Relaxed structures: SiC

In SiC, one Si atom in 27 was replaced by V or Fe. All runs used one cell of 54 atoms, in which the atoms and the lattice relaxed.

SiC (F-43m), relaxed in r2SCAN+rVV10 (our DFT code):
{"group": "F-43m", "cell": {"a": 4.352}, "sites": [["C", "4d", 0.25, 0.25, 0.75], ["Si", "4a", 0, 0, 0]]}

SiC (F-43m), relaxed in CAM-B3LYP (our DFT code):
{"group": "F-43m", "cell": {"a": 4.348}, "sites": [["C", "4d", 0.25, 0.25, 0.75], ["Si", "4a", 0, 0, 0]]}

SiC (F-43m), relaxed in HSE06 (our DFT code):
{"group": "F-43m", "cell": {"a": 4.349}, "sites": [["C", "4d", 0.25, 0.25, 0.75], ["Si", "4a", 0, 0, 0]]}

V substituting for Si in SiC (F-43m), 1 in 27, spin-polarized, relaxed in r2SCAN (our DFT code):
{"group": "F-43m", "cell": {"a": 13.098}, "sites": [["C", "4d", 0.25, 0.25, 0.75], ["C", "16e", 0.0833, 0.0833, 0.4167], ["C", "16e", 0.0864, 0.0864, 0.0864], ["C", "24g", 0.0833, 0.25, 0.25], ["C", "48h", 0.0834, 0.0834, 0.7499], ["Si", "16e", 0.1666, 0.1666, 0.6666], ["Si", "16e", 0.1667, 0.1667, 0.3333], ["Si", "24f", 0, 0, 0.3333], ["Si", "48h", 0.0002, 0.1671, 0.8329], ["V", "4a", 0, 0, 0]]}

V substituting for Si in SiC (F-43m), 1 in 27, spin-polarized, relaxed in PBEsol (our DFT code):
{"group": "F-43m", "cell": {"a": 13.09}, "sites": [["C", "4d", 0.25, 0.25, 0.75], ["C", "16e", 0.0833, 0.0833, 0.4167], ["C", "16e", 0.0857, 0.0857, 0.0857], ["C", "24g", 0.0833, 0.25, 0.25], ["C", "48h", 0.0834, 0.0834, 0.7498], ["Si", "16e", 0.1666, 0.1666, 0.3334], ["Si", "16e", 0.1667, 0.1667, 0.6667], ["Si", "24f", 0, 0, 0.3334], ["Si", "48h", 0.0006, 0.1671, 0.8329], ["V", "4a", 0, 0, 0]]}

V substituting for Si in SiC (F-43m), 1 in 27, spin-polarized, relaxed in r2SCAN+rVV10 (our DFT code):
{"group": "F-43m", "cell": {"a": 13.085}, "sites": [["C", "4d", 0.25, 0.25, 0.75], ["C", "16e", 0.0833, 0.0833, 0.4167], ["C", "16e", 0.0864, 0.0864, 0.0864], ["C", "24g", 0.0833, 0.25, 0.25], ["C", "48h", 0.0834, 0.0834, 0.7499], ["Si", "16e", 0.1666, 0.1666, 0.6666], ["Si", "16e", 0.1667, 0.1667, 0.3333], ["Si", "24f", 0, 0, 0.3333], ["Si", "48h", 0.0002, 0.1671, 0.8329], ["V", "4a", 0, 0, 0]]}

V substituting for Si in SiC (F-43m), 1 in 27, spin-polarized, relaxed in HSE06 (VASP):
{"group": "F-43m", "cell": {"a": 13.07}, "sites": [["C", "4d", 0.25, 0.25, 0.75], ["C", "16e", 0.0833, 0.0833, 0.4167], ["C", "16e", 0.0864, 0.0864, 0.0864], ["C", "24g", 0.0832, 0.25, 0.25], ["C", "48h", 0.0834, 0.0834, 0.7499], ["Si", "16e", 0.1666, 0.1666, 0.6666], ["Si", "16e", 0.1667, 0.1667, 0.3333], ["Si", "24f", 0, 0, 0.3333], ["Si", "48h", 0.0002, 0.1672, 0.8328], ["V", "4a", 0, 0, 0]]}

Fe substituting for Si in SiC (F-43m), 1 in 27, relaxed in r2SCAN (our DFT code):
{"group": "F-43m", "cell": {"a": 13.074}, "sites": [["C", "4d", 0.25, 0.25, 0.75], ["C", "16e", 0.0833, 0.0833, 0.4167], ["C", "16e", 0.0838, 0.0838, 0.0838], ["C", "24g", 0.0833, 0.25, 0.25], ["C", "48h", 0.0834, 0.0834, 0.7498], ["Fe", "4a", 0, 0, 0], ["Si", "16e", 0.1666, 0.1666, 0.3334], ["Si", "16e", 0.1666, 0.1666, 0.6666], ["Si", "24f", 0, 0, 0.3333], ["Si", "48h", 0.0008, 0.1666, 0.8334]]}

Fe substituting for Si in SiC (F-43m), 1 in 27, relaxed in PBEsol (our DFT code):
{"group": "F-43m", "cell": {"a": 13.072}, "sites": [["C", "4d", 0.25, 0.25, 0.75], ["C", "16e", 0.0832, 0.0832, 0.0832], ["C", "16e", 0.0833, 0.0833, 0.4167], ["C", "24g", 0.0833, 0.25, 0.25], ["C", "48h", 0.0834, 0.0834, 0.7498], ["Fe", "4a", 0, 0, 0], ["Si", "16e", 0.1666, 0.1666, 0.3334], ["Si", "16e", 0.1666, 0.1666, 0.6666], ["Si", "24f", 0, 0, 0.3333], ["Si", "48h", 0.0009, 0.1665, 0.8335]]}

Fe substituting for Si in SiC (F-43m), 1 in 27, relaxed in r2SCAN+rVV10 (our DFT code):
{"group": "F-43m", "cell": {"a": 13.062}, "sites": [["C", "4d", 0.25, 0.25, 0.75], ["C", "16e", 0.0833, 0.0833, 0.4167], ["C", "16e", 0.0838, 0.0838, 0.0838], ["C", "24g", 0.0833, 0.25, 0.25], ["C", "48h", 0.0834, 0.0834, 0.7498], ["Fe", "4a", 0, 0, 0], ["Si", "16e", 0.1666, 0.1666, 0.3334], ["Si", "16e", 0.1666, 0.1666, 0.6666], ["Si", "24f", 0, 0, 0.3333], ["Si", "48h", 0.0008, 0.1666, 0.8334]]}

Fe substituting for Si in SiC (F-43m), 1 in 27, relaxed in CAM-B3LYP (our DFT code):
{"group": "F-43m", "cell": {"a": 13.048}, "sites": [["C", "4d", 0.25, 0.25, 0.75], ["C", "16e", "1/12", "1/12", "5/12"], ["C", "16e", 0.0838, 0.0838, 0.0838], ["C", "24g", 0.0833, 0.25, 0.25], ["C", "48h", 0.0835, 0.0835, 0.7498], ["Fe", "4a", 0, 0, 0], ["Si", "16e", 0.1666, 0.1666, 0.3334], ["Si", "16e", 0.1666, 0.1666, 0.6666], ["Si", "24f", 0, 0, 0.3333], ["Si", "48h", 0.0007, 0.1667, 0.8333]]}

Fe substituting for Si in SiC (F-43m), 1 in 27, relaxed in HSE06 (our DFT code):
{"group": "F-43m", "cell": {"a": 13.051}, "sites": [["C", "4d", 0.25, 0.25, 0.75], ["C", "16e", 0.0833, 0.0833, 0.4167], ["C", "16e", 0.0836, 0.0836, 0.0836], ["C", "24g", 0.0833, 0.25, 0.25], ["C", "48h", 0.0834, 0.0834, 0.7498], ["Fe", "4a", 0, 0, 0], ["Si", "16e", 0.1666, 0.1666, 0.6666], ["Si", "16e", 0.1666, 0.1666, 0.3334], ["Si", "24f", 0, 0, 0.3333], ["Si", "48h", 0.0007, 0.1666, 0.8334]]}
